Computed properties of KNa3Te2O6 (P-3)

KNa3Te2O6 was modelled from K2TeO3 (P-3) by replacing 75% of the K by Na in an ordered pattern.

PBEsol: plane-wave DFT (VASP), gave the structure
HSE06@PBE: hybrid DFT (GPAW), at the PBEsol geometry
SCAN: meta-GGA DFT (VASP), relaxed for itself

Computing times, on virtual CPUs of a shared server
Method | k-points | One run
PBEsol (VASP) | 5×5×4 | not given
SCAN (VASP) | 5×5×4 | not given
HSE06@PBE (GPAW) | 3×3×2 | 89 s on 4 CPUs
One run is the wall time to compute the 12-atom cell from scratch, at fixed geometry with those k-points, plus any analysis of its bands, orbitals and charges, which differs between methods.

A machine-learned potential finds that this structure, once disturbed, distorts and gains at least 21 meV per atom. Spin-orbit coupling is left out of the properties listed below, though the crystal holds Te. In PBEsol, the conduction edge lies off the points of symmetry and was only roughly located, which at times puts the electron mass 10% or more off.

The crystal is trigonal (P-3). Its primitive cell in extended XYZ format, in Å:
12
Lattice="5.9227 0 0 -2.9613 5.1292 0 0 0 6.3572" pbc="T T T"
O 4.62 1.622 4.79
O 2.056 0.317 4.79
O 2.208 3.19 4.79
O -1.659 3.507 1.567
O 0.753 1.939 1.567
O 0.905 4.812 1.567
Na 0 0 0
Na 0 3.419 3.83
Na 2.961 1.71 2.527
K 0 0 3.179
Te 2.961 1.71 5.693
Te 0 3.419 0.664

K has 6 O at 2.63 Å; Te has 3 O at 1.89 Å.

Property | PBEsol | HSE06@PBE | SCAN
Band gap (eV) | 3.48 | 4.73 | 3.84
Formation energy (eV/atom) | −1.506 | n/a | −1.632
Volume per atom (Å³) | 16.09 | n/a | 16.03
Mean static permittivity | 12.5 | n/a | n/a
Harmonic-mean electron mass (m_e) | 1.542 | n/a | 1.477
Harmonic-mean hole mass (m_e) | 1.67 | n/a | 1.64
Mean electronic permittivity | 3.24 | n/a | n/a

In PBEsol the gap is indirect; the valence edge is mainly O p; the conduction edge is mainly O p and Te p.

At 0 K, PBEsol finds it unstable, with imaginary vibration at the zone centre (down to 52i cm⁻¹).